Computed properties of LiPdP (F-43m)

This crystal was derived from CuPdP (F-43m) by replacing Cu by Li.

r2SCAN: meta-GGA DFT (our DFT code), gave the structure
HSE06: hybrid DFT (our DFT code), relaxed for itself

Computing times, on virtual CPUs of a shared Intel Xeon server
Method | k-points | One run
r2SCAN (our DFT code) | 11×11×11 | 39 s on 1 CPU
rMS-RPBEl (VASP) | 11×11×11 | not given
SCAN (GPAW) | 11×11×11 | not given
HSE06 (our DFT code) | 9×9×9 | 55 s on 2 CPUs
HSE12s (our DFT code) | 9×9×9 | 80 s on 2 CPUs
RPA@r2SCAN (VASP) | n/a | not given
PBEsol+DMFT (w2dynamics) | 18×18×18 | not given
One run is the wall time to compute the 3-atom cell from scratch, at fixed geometry with those k-points, plus any analysis of its bands, orbitals and charges, which differs between methods. The RPA's time for a cell covers about twenty starts of its program, on the primitive cell and several k-meshes, which count as one run. DMFT's k-points and times are for primitive cells, which can have fewer atoms, and one run covers its bands and all the iterations of its loop.

The formation energy's elemental references include orthorhombic P. The plasma energy is the unscreened one, from the bands' slopes on the Fermi surface, which was sampled on a fine grid of its own, and not on the k-mesh. It is not the plasmon's energy, which is shifted by transitions between bands. Among metals that have been measured, Drude fits to optical data mostly come within 10% of such values for simple and noble metals. They are up to about 40% lower for transition metals and their compounds, and lower still for strongly correlated ones. The resistivity is only the part that phonons cause in a perfect, ordered crystal, by the Boltzmann equation with harmonic phonons and no thermal expansion. In tests, half of 74 compounds measured 1.1 to 2 times r2SCAN's value, or 1.2 to 2.1 times PBEsol's, in part from their defects. A quarter measured more, carbides often several times as much, and a few about a third less than was computed. HSE06 tends to make a metal's bands too wide and its moments too large, so a GGA is often nearer to measurement.

The crystal is cubic (F-43m). Its primitive cell in extended XYZ format, in Å:
3
Lattice="0 2.8108 2.8108 2.8108 0 2.8108 2.8108 2.8108 0" pbc="T T T"
P 4.216 4.216 4.216
Li 2.811 2.811 2.811
Pd 0 0 0

Method | Formation energy (eV/atom) | Volume per atom (Å³) | Resistivity from phonons at 300 K (mean over directions), in μΩ cm | Drude plasma energy (mean over directions), in eV
r2SCAN | −0.542 | 14.80 | 16.4 | 7.25
HSE06 | −0.537 | 14.65 | n/a | n/a

It has no band gap in r2SCAN, and the states at the Fermi level are mainly P p and Pd d. It has none in HSE06 or HSE12s either. Dynamical mean-field theory (PBEsol+DMFT in w2dynamics; U = 5.1 eV and J = 0.7 eV on Pd d; a static U of 2 eV on P p) describes the paramagnet at 600 K. Such results depend on U and J, and some true Mott insulators stay metals. The paramagnet is a Fermi liquid. It has a mass enhancement of 1.0 and no large unscreened d moment.

At 0 K, r2SCAN finds no imaginary vibration in a supercell of 192 atoms. The RPA's numerical error is about 5 meV per atom in a crystal with a clear gap and 15 in one without, or at times three times that, so it doesn't resolve smaller differences. In RPA@r2SCAN (VASP), at the r2SCAN geometry, this crystal's formation energy from the elements is −0.445 eV/atom.